Relaxed structures: CsScS2

In CsScS2, every Cs atom was replaced by K or Rb. Each began in the structure of CsScS2, and the atoms and the lattice relaxed within its symmetry.

CsScS2 (P63/mmc), relaxed in PBEsol (Quantum ESPRESSO):
{"group": "P6_3/mmc", "cell": {"a": 3.825, "c": 15.62}, "sites": [["Cs", "2c", "1/3", "2/3", 0.25], ["S", "4f", "1/3", "2/3", 0.5881], ["Sc", "2a", 0, 0, 0]]}

CsScS2 (P63/mmc), relaxed in r2SCAN+D3(BJ)+SOC (our DFT code):
{"group": "P6_3/mmc", "cell": {"a": 3.852, "c": 15.826}, "sites": [["Cs", "2c", "1/3", "2/3", 0.25], ["S", "4f", "1/3", "2/3", 0.5873], ["Sc", "2a", 0, 0, 0]]}

KScS2 (P63/mmc), relaxed in PBEsol (Quantum ESPRESSO):
{"group": "P6_3/mmc", "cell": {"a": 3.774, "c": 14.383}, "sites": [["K", "2c", "1/3", "2/3", 0.25], ["S", "4f", "1/3", "2/3", 0.597], ["Sc", "2a", 0, 0, 0]]}

KScS2 (P63/mmc), relaxed in LDA (our DFT code):
{"group": "P6_3/mmc", "cell": {"a": 3.733, "c": 14.171}, "sites": [["K", "2c", "1/3", "2/3", 0.25], ["S", "4f", "1/3", "2/3", 0.5979], ["Sc", "2a", 0, 0, 0]]}

KScS2 (P63/mmc), relaxed in r2SCAN+D3(BJ)+SOC (our DFT code):
{"group": "P6_3/mmc", "cell": {"a": 3.796, "c": 14.445}, "sites": [["K", "2c", "1/3", "2/3", 0.25], ["S", "4f", "1/3", "2/3", 0.5972], ["Sc", "2a", 0, 0, 0]]}

RbScS2 (P63/mmc), relaxed in HSE06 (our DFT code):
{"group": "P6_3/mmc", "cell": {"a": 3.847, "c": 15.15}, "sites": [["Rb", "2c", "1/3", "2/3", 0.25], ["S", "4f", "1/3", "2/3", 0.5915], ["Sc", "2a", 0, 0, 0]]}

RbScS2 (P63/mmc), relaxed in LDA (our DFT code):
{"group": "P6_3/mmc", "cell": {"a": 3.757, "c": 14.775}, "sites": [["Rb", "2c", "1/3", "2/3", 0.25], ["S", "4f", "1/3", "2/3", 0.5932], ["Sc", "2a", 0, 0, 0]]}

RbScS2 (P63/mmc), relaxed in r2SCAN+D3(BJ)+SOC (our DFT code):
{"group": "P6_3/mmc", "cell": {"a": 3.822, "c": 15.083}, "sites": [["Rb", "2c", "1/3", "2/3", 0.25], ["S", "4f", "1/3", "2/3", 0.5924], ["Sc", "2a", 0, 0, 0]]}

RbScS2 (P63/mmc), held on the lattice of CsScS2, relaxed in HSE06 (our DFT code):
{"group": "P6_3/mmc", "cell": {"a": 3.878, "c": 15.838}, "sites": [["Rb", "2c", "1/3", "2/3", 0.25], ["S", "4f", "1/3", "2/3", 0.589], ["Sc", "2a", 0, 0, 0]]}

RbScS2 (P63/mmc), held on the lattice of CsScS2, relaxed in PBEsol (Quantum ESPRESSO):
{"group": "P6_3/mmc", "cell": {"a": 3.825, "c": 15.62}, "sites": [["Rb", "2c", "1/3", "2/3", 0.25], ["S", "4f", "1/3", "2/3", 0.5903], ["Sc", "2a", 0, 0, 0]]}

RbScS2 (P63/mmc), held on the lattice of CsScS2, relaxed in r2SCAN (our DFT code):
{"group": "P6_3/mmc", "cell": {"a": 3.878, "c": 15.9}, "sites": [["Rb", "2c", "1/3", "2/3", 0.25], ["S", "4f", "1/3", "2/3", 0.5892], ["Sc", "2a", 0, 0, 0]]}

RbScS2 (P63/mmc), held on the lattice of CsScS2, relaxed in LDA (our DFT code):
{"group": "P6_3/mmc", "cell": {"a": 3.778, "c": 15.486}, "sites": [["Rb", "2c", "1/3", "2/3", 0.25], ["S", "4f", "1/3", "2/3", 0.5909], ["Sc", "2a", 0, 0, 0]]}

RbScS2 (P63/mmc), held on the lattice of CsScS2, relaxed in r2SCAN+D3(BJ)+SOC (our DFT code):
{"group": "P6_3/mmc", "cell": {"a": 3.852, "c": 15.826}, "sites": [["Rb", "2c", "1/3", "2/3", 0.25], ["S", "4f", "1/3", "2/3", 0.5899], ["Sc", "2a", 0, 0, 0]]}
